Relaxed structures: In4GaP4Bi

In In4GaP4Bi, every Ga atom was replaced by B or Al. Each began in the structure of In4GaP4Bi, and the atoms and the lattice relaxed within its symmetry.

In4GaP4Bi (Imm2), relaxed in optB86b-vdW (VASP):
{"group": "Imm2", "cell": {"a": 4.219, "b": 4.222, "c": 30.328}, "sites": [["Bi", "2b", 0, 0.5, 0.6529], ["Ga", "2a", 0, 0, 0.8061], ["In", "2a", 0, 0, 0.2159], ["In", "2a", 0, 0, 0.3956], ["In", "2a", 0, 0, 0.5899], ["In", "2a", 0, 0, 0.9924], ["P", "2b", 0, 0.5, 0.0412], ["P", "2b", 0, 0.5, 0.2648], ["P", "2b", 0, 0.5, 0.4441], ["P", "2b", 0, 0.5, 0.847]]}

In4GaP4Bi (Imm2), relaxed in HSE12s (our DFT code):
{"group": "Imm2", "cell": {"a": 4.207, "b": 4.208, "c": 30.047}, "sites": [["Bi", "2a", 0, 0, 0.6527], ["Ga", "2b", 0, 0.5, 0.8057], ["In", "2b", 0, 0.5, 0.215], ["In", "2b", 0, 0.5, 0.3959], ["In", "2b", 0, 0.5, 0.5905], ["In", "2b", 0, 0.5, 0.993], ["P", "2a", 0, 0, 0.0417], ["P", "2a", 0, 0, 0.2639], ["P", "2a", 0, 0, 0.4444], ["P", "2a", 0, 0, 0.8471]]}

In4GaP4Bi (Imm2), relaxed in LDA (CP2K):
{"group": "Imm2", "cell": {"a": 4.166, "b": 4.167, "c": 29.748}, "sites": [["Bi", "2a", 0, 0, 0.6529], ["Ga", "2b", 0, 0.5, 0.8057], ["In", "2b", 0, 0.5, 0.2153], ["In", "2b", 0, 0.5, 0.3956], ["In", "2b", 0, 0.5, 0.5905], ["In", "2b", 0, 0.5, 0.9928], ["P", "2a", 0, 0, 0.0418], ["P", "2a", 0, 0, 0.2642], ["P", "2a", 0, 0, 0.4443], ["P", "2a", 0, 0, 0.8468]]}

In4BP4Bi (Imm2), unstable to distortion according to a learned potential, relaxed in PBEsol (our DFT code):
{"group": "Imm2", "cell": {"a": 3.951, "b": 4.014, "c": 30.37}, "sites": [["B", "2a", 0, 0, 0.1932], ["Bi", "2b", 0, 0.5, 0.8411], ["In", "2a", 0, 0, 0.0121], ["In", "2a", 0, 0, 0.41], ["In", "2a", 0, 0, 0.6133], ["In", "2a", 0, 0, 0.7731], ["P", "2b", 0, 0.5, 0.0615], ["P", "2b", 0, 0.5, 0.2226], ["P", "2b", 0, 0.5, 0.4596], ["P", "2b", 0, 0.5, 0.6636]]}

In4BP4Bi (Imm2), unstable to distortion according to a learned potential, relaxed in HSE06 (our DFT code):
{"group": "Imm2", "cell": {"a": 3.961, "b": 4.067, "c": 30.31}, "sites": [["B", "2a", 0, 0, 0.1939], ["Bi", "2b", 0, 0.5, 0.841], ["In", "2a", 0, 0, 0.0114], ["In", "2a", 0, 0, 0.4095], ["In", "2a", 0, 0, 0.6127], ["In", "2a", 0, 0, 0.7752], ["P", "2b", 0, 0.5, 0.0605], ["P", "2b", 0, 0.5, 0.2245], ["P", "2b", 0, 0.5, 0.4587], ["P", "2b", 0, 0.5, 0.6625]]}

In4BP4Bi (Imm2), unstable to distortion according to a learned potential, relaxed in LDA (CP2K):
{"group": "Imm2", "cell": {"a": 3.932, "b": 4.003, "c": 29.988}, "sites": [["B", "2b", 0, 0.5, 0.1937], ["Bi", "2a", 0, 0, 0.841], ["In", "2b", 0, 0.5, 0.0116], ["In", "2b", 0, 0.5, 0.4092], ["In", "2b", 0, 0.5, 0.6132], ["In", "2b", 0, 0.5, 0.7742], ["P", "2a", 0, 0, 0.0611], ["P", "2a", 0, 0, 0.2233], ["P", "2a", 0, 0, 0.4589], ["P", "2a", 0, 0, 0.6636]]}

In4AlP4Bi (Imm2), relaxed in optB86b-vdW (VASP):
{"group": "Imm2", "cell": {"a": 4.225, "b": 4.228, "c": 30.166}, "sites": [["Al", "2a", 0, 0, 0.194], ["Bi", "2b", 0, 0.5, 0.8467], ["In", "2a", 0, 0, 0.0077], ["In", "2a", 0, 0, 0.4098], ["In", "2a", 0, 0, 0.6048], ["In", "2a", 0, 0, 0.7838], ["P", "2b", 0, 0.5, 0.0562], ["P", "2b", 0, 0.5, 0.2343], ["P", "2b", 0, 0.5, 0.4587], ["P", "2b", 0, 0.5, 0.6539]]}

In4AlP4Bi (Imm2), relaxed in r2SCAN+SOC (our DFT code):
{"group": "Imm2", "cell": {"a": 4.214, "b": 4.215, "c": 30.101}, "sites": [["Al", "2a", 0, 0, 0.1941], ["Bi", "2b", 0, 0.5, 0.8469], ["In", "2a", 0, 0, 0.0076], ["In", "2a", 0, 0, 0.4098], ["In", "2a", 0, 0, 0.6047], ["In", "2a", 0, 0, 0.784], ["P", "2b", 0, 0.5, 0.0561], ["P", "2b", 0, 0.5, 0.2346], ["P", "2b", 0, 0.5, 0.4586], ["P", "2b", 0, 0.5, 0.6538]]}

In4AlP4Bi (Imm2), relaxed in HSE06 (our DFT code):
{"group": "Imm2", "cell": {"a": 4.216, "b": 4.217, "c": 29.948}, "sites": [["Al", "2b", 0, 0.5, 0.8056], ["Bi", "2a", 0, 0, 0.6531], ["In", "2b", 0, 0.5, 0.2156], ["In", "2b", 0, 0.5, 0.3953], ["In", "2b", 0, 0.5, 0.5906], ["In", "2b", 0, 0.5, 0.9928], ["P", "2a", 0, 0, 0.0417], ["P", "2a", 0, 0, 0.2649], ["P", "2a", 0, 0, 0.4441], ["P", "2a", 0, 0, 0.8462]]}

In4AlP4Bi (Imm2), relaxed in HSE12s (our DFT code):
{"group": "Imm2", "cell": {"a": 4.211, "b": 4.212, "c": 29.908}, "sites": [["Al", "2b", 0, 0.5, 0.8056], ["Bi", "2a", 0, 0, 0.6531], ["In", "2b", 0, 0.5, 0.2155], ["In", "2b", 0, 0.5, 0.3954], ["In", "2b", 0, 0.5, 0.5907], ["In", "2b", 0, 0.5, 0.9928], ["P", "2a", 0, 0, 0.0417], ["P", "2a", 0, 0, 0.2649], ["P", "2a", 0, 0, 0.4441], ["P", "2a", 0, 0, 0.8462]]}

In4AlP4Bi (Imm2), relaxed in LDA (CP2K):
{"group": "Imm2", "cell": {"a": 4.175, "b": 4.176, "c": 29.591}, "sites": [["Al", "2a", 0, 0, 0.1944], ["Bi", "2b", 0, 0.5, 0.8469], ["In", "2a", 0, 0, 0.0072], ["In", "2a", 0, 0, 0.4093], ["In", "2a", 0, 0, 0.6047], ["In", "2a", 0, 0, 0.7844], ["P", "2b", 0, 0.5, 0.0559], ["P", "2b", 0, 0.5, 0.235], ["P", "2b", 0, 0.5, 0.4582], ["P", "2b", 0, 0.5, 0.654]]}
